Relaxed structures: Y2Pd5Si2

In Y2Pd5Si2, a fraction x of the Si atoms was replaced by Ge. Every composition used one cell of 9 atoms with 2 of these sites, and the atoms and the lattice relaxed.

Y2Pd5Si2 (P4/mmm), relaxed in LDA (our DFT code):
{"group": "P4/mmm", "cell": {"a": 4.062, "c": 8.849}, "sites": [["Pd", "1c", 0.5, 0.5, 0], ["Pd", "4i", 0, 0.5, 0.2297], ["Si", "2h", 0.5, 0.5, 0.3694], ["Y", "1a", 0, 0, 0], ["Y", "1b", 0, 0, 0.5]]}

Y2Pd5Si2 (P4/mmm), relaxed in r2SCAN+SOC (our DFT code):
{"group": "P4/mmm", "cell": {"a": 4.135, "c": 8.975}, "sites": [["Pd", "1c", 0.5, 0.5, 0], ["Pd", "4i", 0, 0.5, 0.2312], ["Si", "2h", 0.5, 0.5, 0.3699], ["Y", "1a", 0, 0, 0], ["Y", "1b", 0, 0, 0.5]]}

Y2Pd5SiGe (P4mm), relaxed in PBEsol (VASP):
{"group": "P4mm", "cell": {"a": 4.121, "c": 8.986}, "sites": [["Ge", "1b", 0.5, 0.5, 0.3749], ["Pd", "1b", 0.5, 0.5, 0.9979], ["Pd", "2c", 0, 0.5, 0.2236], ["Pd", "2c", 0, 0.5, 0.7708], ["Si", "1b", 0.5, 0.5, 0.6381], ["Y", "1a", 0, 0, 0.5007], ["Y", "1a", 0, 0, 0.9994]]}

Y2Pd5SiGe (P4mm), relaxed in LDA (our DFT code):
{"group": "P4mm", "cell": {"a": 4.082, "c": 8.908}, "sites": [["Ge", "1b", 0.5, 0.5, 0.375], ["Pd", "1b", 0.5, 0.5, 0.9981], ["Pd", "2c", 0, 0.5, 0.2234], ["Pd", "2c", 0, 0.5, 0.7712], ["Si", "1b", 0.5, 0.5, 0.6382], ["Y", "1a", 0, 0, 0.5002], ["Y", "1a", 0, 0, 0.9994]]}

Y2Pd5SiGe (P4mm), relaxed in r2SCAN+SOC (our DFT code):
{"group": "P4mm", "cell": {"a": 4.158, "c": 9.034}, "sites": [["Ge", "1b", 0.5, 0.5, 0.3755], ["Pd", "1b", 0.5, 0.5, 0.9976], ["Pd", "2c", 0, 0.5, 0.2246], ["Pd", "2c", 0, 0.5, 0.7696], ["Si", "1b", 0.5, 0.5, 0.6383], ["Y", "1a", 0, 0, 0.5006], ["Y", "1a", 0, 0, 0.9995]]}

Y2Pd5Ge2 (P4/mmm), relaxed in PBEsol (VASP):
{"group": "P4/mmm", "cell": {"a": 4.14, "c": 9.067}, "sites": [["Ge", "2h", 0.5, 0.5, 0.3673], ["Pd", "1c", 0.5, 0.5, 0], ["Pd", "4i", 0, 0.5, 0.2225], ["Y", "1a", 0, 0, 0], ["Y", "1b", 0, 0, 0.5]]}

Y2Pd5Ge2 (P4/mmm), relaxed in LDA (our DFT code):
{"group": "P4/mmm", "cell": {"a": 4.1, "c": 8.988}, "sites": [["Ge", "2h", 0.5, 0.5, 0.3675], ["Pd", "1c", 0.5, 0.5, 0], ["Pd", "4i", 0, 0.5, 0.2223], ["Y", "1a", 0, 0, 0], ["Y", "1b", 0, 0, 0.5]]}

Y2Pd5Ge2 (P4/mmm), relaxed in r2SCAN+SOC (our DFT code):
{"group": "P4/mmm", "cell": {"a": 4.18, "c": 9.11}, "sites": [["Ge", "2h", 0.5, 0.5, 0.3673], ["Pd", "1c", 0.5, 0.5, 0], ["Pd", "4i", 0, 0.5, 0.2236], ["Y", "1a", 0, 0, 0], ["Y", "1b", 0, 0, 0.5]]}
